Relaxed structures: Cu2ZnSnSTe3

A uniaxial stress strained Cu2ZnSnSTe3 along [001]. Positive strain is tensile. Indices refer to the conventional cell of the ordered crystal (P1). The atoms and the rest of the lattice relaxed, so that the only stress is the imposed one.

Cu2ZnSnSTe3 (P1), -2.4% uniaxial strain along [001], relaxed in PBEsol (VASP):
8
Lattice="2.345 5.4588 -0.0018 2.3627 -1.1008 -5.3345 -7.0079 -0.0328 0.0398" pbc="T T T"
Te 2.337 3.861 -4.8
Zn -1.082 0.631 -3.818
Te -3.482 -0.23 -3.335
Sn 2.24 2.137 -2.587
S -0.111 1.605 -1.921
Cu -1.044 3.581 -1.395
Te -3.408 3.398 -0.508
Cu 0.003 0.172 -0.192

Cu2ZnSnSTe3 (P1), -3.6% uniaxial strain along [001], other dimensions held, relaxed in PBEsol (VASP):
8
Lattice="2.291 5.4032 -0.0014 2.309 -1.0902 -5.2827 -6.9217 0.0002 -0.0002" pbc="T T T"
Te 2.259 3.828 -4.766
Zn -1.088 0.638 -3.802
Te -3.467 -0.213 -3.329
Sn 2.198 2.119 -2.563
S -0.134 1.592 -1.914
Cu -1.05 3.558 -1.405
Te -3.393 3.391 -0.52
Cu 0.009 0.182 -0.197
